Relaxed structures: Ag2SiS3

In Ag2SiS3, one Si atom in 6 was replaced by Fe, Ga or Sn. All runs used one cell of 36 atoms, in which the atoms and the lattice relaxed.

Ag2SiS3 (Cmc21), relaxed in r2SCAN (our DFT code):
{"group": "Cmc2_1", "cell": {"a": 11.548, "b": 7.051, "c": 6.283}, "sites": [["Ag", "8b", 0.1483, 0.3639, 0.5004], ["S", "4a", 0, 0.1292, 0.6716], ["S", "8b", 0.1536, 0.2927, 0.1049], ["Si", "4a", 0, 0.1538, 0.0283]]}

Ag2SiS3 (Cmc21), relaxed in SG4 (VASP):
{"group": "Cmc2_1", "cell": {"a": 11.296, "b": 6.914, "c": 6.264}, "sites": [["Ag", "8b", 0.1431, 0.3571, 0.4952], ["S", "4a", 0, 0.1293, 0.6761], ["S", "8b", 0.158, 0.3003, 0.1056], ["Si", "4a", 0, 0.1589, 0.0328]]}

Ag2SiS3 (Cmc21), relaxed in r2SCAN+rVV10 (our DFT code):
{"group": "Cmc2_1", "cell": {"a": 11.361, "b": 7.062, "c": 6.246}, "sites": [["Ag", "8b", 0.1445, 0.3716, 0.4994], ["S", "4a", 0, 0.1298, 0.6709], ["S", "8b", 0.1562, 0.2897, 0.1064], ["Si", "4a", 0, 0.1524, 0.0281]]}

Fe substituting for Si in Ag2SiS3 (Cmc21), 1 in 6, spin-polarized, relaxed in r2SCAN (our DFT code):
36
Lattice="-5.7382 3.505 -6.3719 5.7382 3.505 -6.3719 0 -7.0084 -6.3708" pbc="T T T"
Si 0 2.429 -16.091
Ag -1.746 -1.038 -16.04
Ag 1.746 -1.038 -16.04
S 0 2.62 -13.845
S -1.776 -1.373 -13.53
S 1.776 -1.373 -13.53
Si 0 -2.332 -12.982
Si 0 4.609 -12.952
Ag -3.966 -2.48 -12.667
Ag 3.966 -2.48 -12.667
Ag -1.723 0.993 -12.717
Ag 1.723 0.993 -12.717
S 0 -2.54 -10.824
S 0 4.379 -10.706
S -3.957 -2.062 -10.173
S 3.957 -2.062 -10.173
S -1.75 1.381 -10.226
S 1.75 1.381 -10.226
Fe 0 -4.549 -9.688
Si 0 2.408 -9.741
Ag -1.605 -1.041 -9.509
Ag 1.605 -1.041 -9.509
Ag -3.959 2.523 -9.522
Ag 3.959 2.523 -9.522
S 0 2.651 -7.516
S 0 -4.428 -7.336
S -1.746 -1.439 -7.02
S 1.746 -1.439 -7.02
S -3.967 2.107 -7.031
S 3.967 2.107 -7.031
Si 0 -2.474 -6.484
Ag -1.68 0.984 -6.352
Ag 1.68 0.984 -6.352
S 0 -2.576 -4.23
S -1.796 1.362 -3.895
S 1.796 1.362 -3.895

Fe substituting for Si in Ag2SiS3 (Cmc21), 1 in 6, spin-polarized, relaxed in PBEsol (our DFT code):
36
Lattice="-5.6584 3.4123 -6.3389 5.6584 3.4123 -6.3389 0 -6.8636 -6.3602" pbc="T T T"
Ag -1.819 -1.169 -15.961
Ag 1.819 -1.169 -15.961
Si 0 2.289 -16.024
S 0 2.524 -13.78
S -1.791 -1.336 -13.485
S 1.791 -1.336 -13.485
Si 0 -2.288 -12.951
Si 0 4.524 -12.897
Ag -1.675 0.991 -12.666
Ag 1.675 0.991 -12.666
Ag -3.942 -2.361 -12.571
Ag 3.942 -2.361 -12.571
S 0 -2.486 -10.779
S 0 4.315 -10.639
S -1.747 1.282 -10.21
S 1.747 1.282 -10.21
S -3.867 -2.115 -10.121
S 3.867 -2.115 -10.121
Si 0 2.317 -9.698
Fe 0 -4.415 -9.642
Ag -1.584 -1.095 -9.458
Ag 1.584 -1.095 -9.458
Ag -3.888 2.36 -9.488
Ag 3.888 2.36 -9.488
S 0 2.533 -7.469
S 0 -4.35 -7.36
S -1.76 -1.368 -7.006
S 1.76 -1.368 -7.006
S -3.888 2.135 -7.014
S 3.888 2.135 -7.014
Si 0 -2.393 -6.477
Ag -1.719 1.012 -6.324
Ag 1.719 1.012 -6.324
S 0 -2.52 -4.221
S -1.66 1.27 -3.887
S 1.66 1.27 -3.887

Fe substituting for Si in Ag2SiS3 (Cmc21), 1 in 6, spin-polarized, relaxed in r2SCAN+rVV10 (our DFT code):
36
Lattice="-5.6471 3.5072 -6.349 5.6471 3.5072 -6.349 0 -7.0052 -6.3437" pbc="T T T"
Ag -1.656 -1 -15.978
Ag 1.656 -1 -15.978
Si 0 2.436 -16.036
S 0 2.621 -13.799
S -1.775 -1.367 -13.485
S 1.775 -1.367 -13.485
Si 0 -2.32 -12.934
Si 0 4.605 -12.91
Ag -1.656 0.972 -12.65
Ag 1.656 0.972 -12.65
Ag -3.936 -2.513 -12.621
Ag 3.936 -2.513 -12.621
S 0 -2.536 -10.784
S 0 4.366 -10.676
S -1.753 1.385 -10.181
S 1.753 1.385 -10.181
S -3.868 -2.055 -10.146
S 3.868 -2.055 -10.146
Fe 0 -4.538 -9.655
Si 0 2.404 -9.704
Ag -1.557 -1.014 -9.459
Ag 1.557 -1.014 -9.459
Ag -3.947 2.568 -9.475
Ag 3.947 2.568 -9.475
S 0 2.664 -7.49
S 0 -4.422 -7.315
S -1.744 -1.44 -6.99
S 1.744 -1.44 -6.99
S -3.875 2.096 -7.009
S 3.875 2.096 -7.009
Si 0 -2.474 -6.459
Ag -1.601 0.962 -6.324
Ag 1.601 0.962 -6.324
S 0 -2.579 -4.214
S -1.801 1.381 -3.886
S 1.801 1.381 -3.886

Ga substituting for Si in Ag2SiS3 (Cmc21), 1 in 6, relaxed in r2SCAN (our DFT code):
36
Lattice="-5.7251 3.5658 -6.3639 5.7251 3.5658 -6.3639 0 -7.0239 -6.3056" pbc="T T T"
Si 0 2.535 -16.062
Ag -1.675 -0.869 -15.898
Ag 1.675 -0.869 -15.898
S 0 2.683 -13.809
S -1.771 -1.33 -13.417
S 1.771 -1.33 -13.417
Si 0 -2.296 -12.86
Si 0 4.668 -12.907
Ag -3.984 -2.494 -12.671
Ag 3.984 -2.494 -12.671
Ag -1.717 1.051 -12.65
Ag 1.717 1.051 -12.65
S 0 -2.474 -10.69
S 0 4.461 -10.671
S -3.946 -2.013 -10.17
S 3.946 -2.013 -10.17
S -1.771 1.491 -10.174
S 1.771 1.491 -10.174
Ga 0 -4.583 -9.705
Si 0 2.493 -9.714
Ag -1.655 -0.913 -9.452
Ag 1.655 -0.913 -9.452
Ag -4.044 2.669 -9.453
Ag 4.044 2.669 -9.453
S 0 2.721 -7.483
S 0 -4.429 -7.319
S -1.748 -1.435 -6.985
S 1.748 -1.435 -6.985
S -3.951 2.096 -7.012
S 3.951 2.096 -7.012
Si 0 -2.47 -6.465
Ag -1.616 1 -6.365
Ag 1.616 1 -6.365
S 0 -2.595 -4.214
S -1.886 1.405 -3.919
S 1.886 1.405 -3.919

Ga substituting for Si in Ag2SiS3 (Cmc21), 1 in 6, relaxed in PBEsol (our DFT code):
36
Lattice="-5.6424 3.4749 -6.3595 5.6424 3.4749 -6.3595 0 -6.8771 -6.3193" pbc="T T T"
Si 0 2.419 -16.075
Ag -1.63 -0.956 -15.87
Ag 1.63 -0.956 -15.87
S 0 2.592 -13.818
S -1.776 -1.265 -13.424
S 1.776 -1.265 -13.424
Si 0 -2.245 -12.877
Si 0 4.588 -12.924
Ag -3.925 -2.381 -12.631
Ag 3.925 -2.381 -12.631
Ag -1.685 1.082 -12.646
Ag 1.685 1.082 -12.646
S 0 -2.43 -10.701
S 0 4.363 -10.682
S -3.857 -2.051 -10.173
S 3.857 -2.051 -10.173
S -1.774 1.378 -10.2
S 1.774 1.378 -10.2
Ga 0 -4.539 -9.722
Si 0 2.388 -9.73
Ag -3.982 2.49 -9.452
Ag 3.982 2.49 -9.452
Ag -1.627 -0.978 -9.448
Ag 1.627 -0.978 -9.448
S 0 2.621 -7.491
S 0 -4.355 -7.338
S -1.753 -1.34 -7.01
S 1.753 -1.34 -7.01
S -3.861 2.116 -7.023
S 3.861 2.116 -7.023
Si 0 -2.386 -6.495
Ag -1.603 1.045 -6.328
Ag 1.603 1.045 -6.328
S 0 -2.526 -4.239
S -1.891 1.3 -3.91
S 1.891 1.3 -3.91

Ga substituting for Si in Ag2SiS3 (Cmc21), 1 in 6, relaxed in r2SCAN+rVV10 (our DFT code):
36
Lattice="-5.6242 3.5883 -6.3309 5.6242 3.5883 -6.3309 0 -7.0291 -6.2511" pbc="T T T"
Si 0 2.58 -15.972
Ag -1.596 -0.786 -15.789
Ag 1.596 -0.786 -15.789
S 0 2.705 -13.728
S -1.771 -1.33 -13.338
S 1.771 -1.33 -13.338
Si 0 -2.283 -12.77
Si 0 4.684 -12.833
Ag -3.966 -2.534 -12.598
Ag 3.966 -2.534 -12.598
Ag -1.636 1.027 -12.564
Ag 1.636 1.027 -12.564
S 0 -2.444 -10.606
S 0 4.488 -10.609
S -3.846 -1.984 -10.12
S 3.846 -1.984 -10.12
S -1.775 1.534 -10.114
S 1.775 1.534 -10.114
Si 0 2.524 -9.655
Ga 0 -4.548 -9.639
Ag -1.6 -0.836 -9.366
Ag 1.6 -0.836 -9.366
Ag -4.021 2.77 -9.381
Ag 4.021 2.77 -9.381
S 0 2.742 -7.433
S 0 -4.427 -7.267
S -3.854 2.084 -6.984
S 3.854 2.084 -6.984
S -1.748 -1.447 -6.934
S 1.748 -1.447 -6.934
Si 0 -2.474 -6.409
Ag -1.55 0.968 -6.336
Ag 1.55 0.968 -6.336
S 0 -2.593 -4.17
S -1.88 1.445 -3.912
S 1.88 1.445 -3.912

Sn substituting for Si in Ag2SiS3 (Cmc21), 1 in 6, relaxed in r2SCAN (our DFT code):
36
Lattice="-5.8389 3.5628 -6.379 5.8389 3.5628 -6.379 0 -7.0118 -6.3172" pbc="T T T"
Si 0 2.556 -16.066
Ag -1.681 -0.85 -15.967
Ag 1.681 -0.85 -15.967
S 0 2.7 -13.82
S -1.777 -1.324 -13.467
S 1.777 -1.324 -13.467
Si 0 -2.279 -12.942
Si 0 4.695 -12.929
Ag -1.734 1.08 -12.718
Ag 1.734 1.08 -12.718
Ag -3.928 -2.484 -12.635
Ag 3.928 -2.484 -12.635
S 0 -2.35 -10.727
S 0 4.472 -10.691
S -1.766 1.491 -10.224
S 1.766 1.491 -10.224
S -4.048 -1.971 -10.148
S 4.048 -1.971 -10.148
Sn 0 -4.587 -9.686
Si 0 2.489 -9.749
Ag -4.035 2.572 -9.504
Ag 4.035 2.572 -9.504
Ag -1.755 -0.885 -9.425
Ag 1.755 -0.885 -9.425
S 0 2.699 -7.5
S 0 -4.488 -7.179
S -1.766 -1.477 -6.975
S 1.766 -1.477 -6.975
S -4.062 2.116 -7.029
S 4.062 2.116 -7.029
Ag -1.719 1.011 -6.491
Ag 1.719 1.011 -6.491
Si 0 -2.449 -6.428
S 0 -2.558 -4.185
S -1.997 1.343 -3.976
S 1.997 1.343 -3.976

Sn substituting for Si in Ag2SiS3 (Cmc21), 1 in 6, relaxed in PBEsol (our DFT code):
36
Lattice="-5.759 3.4686 -6.3735 5.759 3.4686 -6.3735 0 -6.8581 -6.3295" pbc="T T T"
Si 0 2.435 -16.08
Ag -1.638 -0.941 -15.928
Ag 1.638 -0.941 -15.928
S 0 2.592 -13.828
S -1.784 -1.253 -13.469
S 1.784 -1.253 -13.469
Si 0 -2.22 -12.956
Si 0 4.599 -12.947
Ag -1.72 1.112 -12.696
Ag 1.72 1.112 -12.696
Ag -3.888 -2.368 -12.624
Ag 3.888 -2.368 -12.624
S 0 -2.286 -10.738
S 0 4.362 -10.704
S -3.966 -2.015 -10.166
S 3.966 -2.015 -10.166
S -1.772 1.37 -10.235
S 1.772 1.37 -10.235
Si 0 2.374 -9.76
Sn 0 -4.528 -9.702
Ag -3.979 2.412 -9.493
Ag 3.979 2.412 -9.493
Ag -1.738 -0.978 -9.438
Ag 1.738 -0.978 -9.438
S 0 2.598 -7.504
S 0 -4.402 -7.187
S -1.771 -1.37 -6.999
S 1.771 -1.37 -6.999
S -3.973 2.121 -7.043
S 3.973 2.121 -7.043
Si 0 -2.355 -6.454
Ag -1.689 1.065 -6.429
Ag 1.689 1.065 -6.429
S 0 -2.482 -4.204
S -2.008 1.245 -3.97
S 2.008 1.245 -3.97

Sn substituting for Si in Ag2SiS3 (Cmc21), 1 in 6, relaxed in SG4 (VASP):
36
Lattice="-5.7137 3.4967 -6.3538 5.7137 3.4967 -6.3538 0 -6.8826 -6.2927" pbc="T T T"
Si 0 2.473 -16.028
Ag -1.589 -0.877 -15.872
Ag 1.589 -0.877 -15.872
S 0 2.645 -13.788
S -1.785 -1.254 -13.42
S 1.785 -1.254 -13.42
Si 0 -2.207 -12.912
Si 0 4.641 -12.908
Ag -3.889 -2.399 -12.553
Ag 3.889 -2.399 -12.553
Ag -1.637 1.096 -12.639
Ag 1.637 1.096 -12.639
S 0 -2.294 -10.702
S 0 4.388 -10.677
S -1.778 1.42 -10.191
S 1.778 1.42 -10.191
S -3.91 -1.983 -10.108
S 3.91 -1.983 -10.108
Sn 0 -4.535 -9.676
Si 0 2.409 -9.736
Ag -1.656 -0.904 -9.362
Ag 1.656 -0.904 -9.362
Ag -4.011 2.494 -9.445
Ag 4.011 2.494 -9.445
S 0 2.645 -7.493
S 0 -4.416 -7.166
S -1.775 -1.404 -6.953
S 1.775 -1.404 -6.953
S -3.924 2.122 -7.011
S 3.924 2.122 -7.011
Si 0 -2.378 -6.428
Ag -1.617 1.032 -6.426
Ag 1.617 1.032 -6.426
S 0 -2.51 -4.191
S -2.008 1.272 -3.972
S 2.008 1.272 -3.972

Sn substituting for Si in Ag2SiS3 (Cmc21), 1 in 6, relaxed in r2SCAN+rVV10 (our DFT code):
36
Lattice="-5.7428 3.5971 -6.3521 5.7428 3.5971 -6.3521 0 -6.9965 -6.2443" pbc="T T T"
Si 0 2.634 -15.972
Ag -1.631 -0.723 -15.855
Ag 1.631 -0.723 -15.855
S 0 2.756 -13.735
S -1.775 -1.29 -13.383
S 1.775 -1.29 -13.383
Si 0 4.746 -12.856
Si 0 -2.231 -12.837
Ag -1.639 1.085 -12.634
Ag 1.639 1.085 -12.634
Ag -3.889 -2.488 -12.537
Ag 3.889 -2.488 -12.537
S 0 -2.29 -10.63
S 0 4.533 -10.63
S -1.772 1.568 -10.171
S 1.772 1.568 -10.171
S -3.943 -1.907 -10.077
S 3.943 -1.907 -10.077
Si 0 2.552 -9.695
Sn 0 -4.531 -9.612
Ag -4.025 2.704 -9.43
Ag 4.025 2.704 -9.43
Ag -1.683 -0.751 -9.301
Ag 1.683 -0.751 -9.301
S 0 2.736 -7.456
S 0 -4.497 -7.113
S -3.965 2.118 -6.998
S 3.965 2.118 -6.998
S -1.768 -1.505 -6.916
S 1.768 -1.505 -6.916
Ag -1.638 0.971 -6.498
Ag 1.638 0.971 -6.498
Si 0 -2.463 -6.363
S 0 -2.55 -4.133
S -1.986 1.382 -3.998
S 1.986 1.382 -3.998

Sn substituting for Si in Ag2SiS3 (Cmc21), 1 in 6, relaxed in HSE06 (our DFT code):
36
Lattice="-5.9327 3.5455 -6.3746 5.9327 3.5455 -6.3746 0 -7.028 -6.3409" pbc="T T T"
Si 0 2.514 -16.068
Ag -1.761 -0.937 -15.975
Ag 1.761 -0.937 -15.975
S 0 2.671 -13.823
S -1.777 -1.357 -13.461
S 1.777 -1.357 -13.461
Si 0 -2.319 -12.958
Si 0 4.664 -12.926
Ag -3.974 -2.475 -12.66
Ag 3.974 -2.475 -12.66
Ag -1.831 1.078 -12.729
Ag 1.831 1.078 -12.729
S 0 -2.395 -10.741
S 0 4.448 -10.685
S -4.152 -2.012 -10.154
S 4.152 -2.012 -10.154
S -1.761 1.462 -10.217
S 1.761 1.462 -10.217
Sn 0 -4.619 -9.704
Si 0 2.466 -9.743
Ag -1.84 -0.961 -9.486
Ag 1.84 -0.961 -9.486
Ag -4.055 2.489 -9.524
Ag 4.055 2.489 -9.524
S 0 2.679 -7.494
S 0 -4.481 -7.207
S -1.762 -1.471 -6.996
S 1.762 -1.471 -6.996
S -4.163 2.114 -7.022
S 4.163 2.114 -7.022
Si 0 -2.446 -6.451
Ag -1.822 1.031 -6.476
Ag 1.822 1.031 -6.476
S 0 -2.571 -4.207
S -1.993 1.327 -3.948
S 1.993 1.327 -3.948
